Relaxed structures: Gd3CSb

Shear strain was applied to Gd3CSb between [110] and [001]. The strain is the decrease of the right angle between them, in hundredths of a radian. Indices refer to the conventional cell of the ordered crystal (Pm-3m). Only the atoms relaxed in the strained cells.

Gd3CSb (Pm-3m), +2.25% shear strain between [110] and [001], spin-polarized, relaxed in PBE (VASP):
{"group": "C2/m", "cell": {"a": 6.973, "b": 6.972, "c": 4.931, "beta": 91.29}, "sites": [["C", "2a", 0, 0, 0], ["Gd", "2c", 0, 0, 0.5], ["Gd", "4e", 0.25, 0.25, 0], ["Sb", "2d", 0, 0.5, 0.5]]}

Gd3CSb (Pm-3m), +4.5% shear strain between [110] and [001], spin-polarized, relaxed in PBE (VASP):
{"group": "C2/m", "cell": {"a": 6.974, "b": 6.972, "c": 4.931, "beta": 92.58}, "sites": [["C", "2a", 0, 0, 0], ["Gd", "2c", 0, 0, 0.5], ["Gd", "4e", 0.25, 0.25, 0], ["Sb", "2d", 0, 0.5, 0.5]]}

Gd3CSb (Pm-3m), +6.75% shear strain between [110] and [001], spin-polarized, relaxed in PBE (VASP):
{"group": "C2/m", "cell": {"a": 6.976, "b": 6.972, "c": 4.933, "beta": 93.87}, "sites": [["C", "2a", 0, 0, 0], ["Gd", "2c", 0, 0, 0.5], ["Gd", "4e", 0.25, 0.25, 0], ["Sb", "2d", 0, 0.5, 0.5]]}
